Relaxed structures: Ti2CrIr2CoGa2

In Ti2CrIr2CoGa2, one Cr atom in 4 was replaced by V or Cu. All runs used one cell of 32 atoms, in which the atoms and the lattice relaxed.

Ti2CrIr2CoGa2 (P-4m2), spin-polarized, relaxed in r2SCAN:
{"group": "P-4m2", "cell": {"a": 4.273, "c": 6.085}, "sites": [["Co", "1c", 0.5, 0.5, 0.5], ["Cr", "1a", 0, 0, 0], ["Ga", "2g", 0, 0.5, 0.7424], ["Ir", "1b", 0.5, 0.5, 0], ["Ir", "1d", 0, 0, 0.5], ["Ti", "2g", 0, 0.5, 0.2583]]}

Ti2CrIr2CoGa2 (P-4m2), spin-polarized, relaxed in PBEsol (doubtful):
{"group": "P-4m2", "cell": {"a": 4.232, "c": 5.989}, "sites": [["Co", "1c", 0.5, 0.5, 0.5], ["Cr", "1a", 0, 0, 0], ["Ga", "2g", 0, 0.5, 0.7465], ["Ir", "1b", 0.5, 0.5, 0], ["Ir", "1d", 0, 0, 0.5], ["Ti", "2g", 0, 0.5, 0.2522]]}

Ti2CrIr2CoGa2 (P-4m2), spin-polarized, relaxed in r2SCAN+rVV10:
{"group": "P-4m2", "cell": {"a": 4.26, "c": 6.062}, "sites": [["Co", "1c", 0.5, 0.5, 0.5], ["Cr", "1a", 0, 0, 0], ["Ga", "2g", 0, 0.5, 0.7428], ["Ir", "1b", 0.5, 0.5, 0], ["Ir", "1d", 0, 0, 0.5], ["Ti", "2g", 0, 0.5, 0.2579]]}

V substituting for Cr in Ti2CrIr2CoGa2 (P-4m2), 1 in 4, spin-polarized, relaxed in r2SCAN:
{"group": "I-4m2", "cell": {"a": 8.561, "c": 12.191}, "sites": [["Co", "8h", 0.2499, 0.2501, 0.25], ["Cr", "2b", 0, 0, 0.5], ["Cr", "4f", 0, 0.5, 0.5], ["Ga", "8i", 0, 0.2499, 0.871], ["Ga", "8i", 0, 0.2503, 0.3708], ["Ir", "2c", 0, 0.5, 0.25], ["Ir", "2d", 0, 0.5, 0.75], ["Ir", "4e", 0, 0, 0.2508], ["Ir", "8g", 0.2489, 0.2489, 0.5], ["Ti", "8i", 0, 0.2495, 0.1292], ["Ti", "8i", 0, 0.2502, 0.6297], ["V", "2a", 0, 0, 0]]}

V substituting for Cr in Ti2CrIr2CoGa2 (P-4m2), 1 in 4, spin-polarized, relaxed in PBEsol (doubtful):
{"group": "I-4m2", "cell": {"a": 8.484, "c": 11.981}, "sites": [["Co", "8h", 0.2494, 0.2506, 0.75], ["Cr", "2b", 0, 0, 0.5], ["Cr", "4f", 0, 0.5, 0.0003], ["Ga", "8i", 0, 0.2502, 0.626], ["Ga", "8i", 0, 0.2522, 0.1279], ["Ir", "2c", 0, 0.5, 0.25], ["Ir", "2d", 0, 0.5, 0.75], ["Ir", "4e", 0, 0, 0.25], ["Ir", "8g", 0.2492, 0.2492, 0], ["Ti", "8i", 0, 0.2509, 0.3741], ["Ti", "8i", 0, 0.2531, 0.8731], ["V", "2a", 0, 0, 0]]}

V substituting for Cr in Ti2CrIr2CoGa2 (P-4m2), 1 in 4, spin-polarized, relaxed in r2SCAN+rVV10:
{"group": "I-4m2", "cell": {"a": 8.536, "c": 12.137}, "sites": [["Co", "8h", 0.2499, 0.2501, 0.25], ["Cr", "2b", 0, 0, 0.5], ["Cr", "4f", 0, 0.5, 0.5001], ["Ga", "8i", 0, 0.2501, 0.8712], ["Ga", "8i", 0, 0.2505, 0.371], ["Ir", "2c", 0, 0.5, 0.25], ["Ir", "2d", 0, 0.5, 0.75], ["Ir", "4e", 0, 0, 0.2508], ["Ir", "8g", 0.2489, 0.2489, 0.5], ["Ti", "8i", 0, 0.2497, 0.129], ["Ti", "8i", 0, 0.2505, 0.6294], ["V", "2a", 0, 0, 0]]}

Cu substituting for Cr in Ti2CrIr2CoGa2 (P-4m2), 1 in 4, spin-polarized, relaxed in r2SCAN:
{"group": "I-4m2", "cell": {"a": 8.559, "c": 12.132}, "sites": [["Co", "8h", 0.25, 0.25, 0.25], ["Cr", "2b", 0, 0, 0.5], ["Cr", "4f", 0, 0.5, 0.0001], ["Cu", "2a", 0, 0, 0], ["Ga", "8i", 0, 0.2446, 0.8748], ["Ga", "8i", 0, 0.2517, 0.3701], ["Ir", "2c", 0, 0.5, 0.25], ["Ir", "2d", 0, 0.5, 0.75], ["Ir", "4e", 0, 0, 0.2528], ["Ir", "8g", 0.2469, 0.2469, 0.5], ["Ti", "8i", 0, 0.247, 0.1271], ["Ti", "8i", 0, 0.252, 0.6303]]}

Cu substituting for Cr in Ti2CrIr2CoGa2 (P-4m2), 1 in 4, spin-polarized, relaxed in PBEsol (doubtful):
{"group": "I-4m2", "cell": {"a": 8.487, "c": 11.935}, "sites": [["Co", "8h", 0.2499, 0.2501, 0.25], ["Cr", "2b", 0, 0, 0.5], ["Cr", "4f", 0, 0.5, 0.5004], ["Cu", "2a", 0, 0, 0], ["Ga", "8i", 0, 0.2486, 0.1245], ["Ga", "8i", 0, 0.2537, 0.6281], ["Ir", "2c", 0, 0.5, 0.25], ["Ir", "2d", 0, 0.5, 0.75], ["Ir", "4e", 0, 0, 0.2525], ["Ir", "8g", 0.2469, 0.2469, 0.5], ["Ti", "8i", 0, 0.2532, 0.8756], ["Ti", "8i", 0, 0.2565, 0.373]]}

Cu substituting for Cr in Ti2CrIr2CoGa2 (P-4m2), 1 in 4, spin-polarized, relaxed in r2SCAN+rVV10:
{"group": "I-4m2", "cell": {"a": 8.535, "c": 12.086}, "sites": [["Co", "8h", 0.25, 0.25, 0.75], ["Cr", "2b", 0, 0, 0.5], ["Cr", "4f", 0, 0.5, 0.0001], ["Cu", "2a", 0, 0, 0], ["Ga", "8i", 0, 0.2449, 0.8749], ["Ga", "8i", 0, 0.2518, 0.3702], ["Ir", "2c", 0, 0.5, 0.25], ["Ir", "2d", 0, 0.5, 0.75], ["Ir", "4e", 0, 0, 0.2527], ["Ir", "8g", 0.2469, 0.2469, 0.5], ["Ti", "8i", 0, 0.2472, 0.127], ["Ti", "8i", 0, 0.2521, 0.6302]]}
